Relaxed structures: InAl3P2Sb2

The amount of S in InAl3P2Sb2 was varied, by putting it in place of one Sb atom in cells of 32 and 16 atoms. In each cell the atoms and the lattice relaxed.

S substituting for Sb in InAl3P2Sb2 (Cmm2), 12.5% S, relaxed in r2SCAN:
32
Lattice="-8.1678 0 -5.9036 8.2212 0 -5.9786 0.0267 -8.3294 -5.9411" pbc="T T T"
P 0.028 -6.355 -16.299
Al -4.049 -4.186 -11.665
In 0.068 -4.167 -11.701
Al 4.145 -4.144 -11.702
P 4.152 -2.127 -10.355
P 0.002 -1.975 -10.358
P 0.031 -6.36 -10.347
P -4.043 -6.203 -10.317
P 4.128 -6.113 -10.338
P -4.066 -2.217 -10.3
Al -1.993 -6.383 -9.055
Al 2.068 -6.255 -9.07
Al 6.177 -6.191 -9.079
Al 2.092 -2.043 -9.081
Al -6.102 -6.287 -9.044
Al -2.018 -2.139 -9.041
Sb -2.097 -4.273 -7.464
Sb -6.043 -4.174 -7.469
Sb 2.152 -4.155 -7.506
Sb 6.097 -4.056 -7.501
Sb -1.929 0 -7.497
Sb 2.196 0 -7.427
Al 7.96 0 -5.85
In 0.041 -4.162 -5.76
In -4.108 0 -5.813
Al 0.094 0 -5.796
In 4.438 0 -5.718
P 0.004 -1.969 -4.405
Al 2.041 -2.074 -3.129
Al -2.02 -1.946 -3.114
S -1.937 0 -1.781
Sb 1.836 0 -1.524

S substituting for Sb in InAl3P2Sb2 (Cmm2), 12.5% S, relaxed in PBEsol:
32
Lattice="-8.1841 0 -5.8876 8.2092 0 -5.9229 0.0125 -8.2882 -5.9052" pbc="T T T"
P -0.001 -6.315 -16.223
Al -4.069 -4.171 -11.588
In 0.031 -4.164 -11.634
Al 4.128 -4.117 -11.606
P 0.008 -6.329 -10.257
P 4.134 -6.12 -10.294
P -4.063 -2.168 -10.277
P 4.146 -2.108 -10.262
P -0.014 -1.973 -10.317
P -4.051 -6.18 -10.245
Al 2.064 -2.064 -9.054
Al -2.014 -6.373 -8.969
Al -6.133 -6.224 -9.036
Al 2.068 -6.214 -9.031
Al 6.173 -6.176 -9.026
Al -2.024 -2.113 -9.008
Sb -6.047 -4.152 -7.426
Sb -2.118 -4.235 -7.431
Sb 2.15 -4.136 -7.444
Sb 6.079 -4.053 -7.449
Sb -1.947 0 -7.445
Sb 2.08 0 -7.436
In -4.123 0 -5.776
Al 8.019 0 -5.807
In 0.018 -4.124 -5.728
Al 0.05 0 -5.729
In 4.263 0 -5.747
P -0.005 -1.959 -4.352
Al 2.056 -2.074 -3.125
Al -2.027 -1.915 -3.063
S -1.962 0 -1.621
Sb 1.868 0 -1.536

S substituting for Sb in InAl3P2Sb2 (Cmm2), 25% S, relaxed in r2SCAN:
16
Lattice="-8.1415 0 0.0243 4.0534 -4.1256 5.9313 4.0534 4.1256 5.9313" pbc="T T T"
In -4.099 0 0.143
Al 0 0 0.154
Al -2.042 -1.933 2.825
Al -2.042 1.933 2.825
S -1.94 0 4.284
Sb 1.972 0 4.484
Al -0.138 0 6.11
In -3.937 0 6.17
P 4.054 -2.198 7.49
P -0.043 -1.998 7.483
P -0.043 1.998 7.483
P 4.054 2.198 7.49
Al -2.057 -2.096 8.788
Al -2.057 2.096 8.788
Sb 1.906 0 10.267
Sb 6.137 0 10.309

S substituting for Sb in InAl3P2Sb2 (Cmm2), 25% S, relaxed in PBEsol:
16
Lattice="-8.1191 0 0.0166 4.0478 -4.112 5.9097 4.0478 4.112 5.9097" pbc="T T T"
In -4.102 0 0.133
Al 0.005 0 0.151
Al -2.031 -1.913 2.812
Al -2.031 1.913 2.812
S -1.937 0 4.303
Sb 1.963 0 4.464
Al -0.141 0 6.084
In 4.177 0 6.127
P -0.028 -1.995 7.447
P -0.028 1.995 7.447
P 4.06 -2.188 7.46
P 4.06 2.188 7.46
Al -2.035 -2.087 8.745
Al -2.035 2.087 8.745
Sb 1.905 0 10.207
Sb 6.13 0 10.275
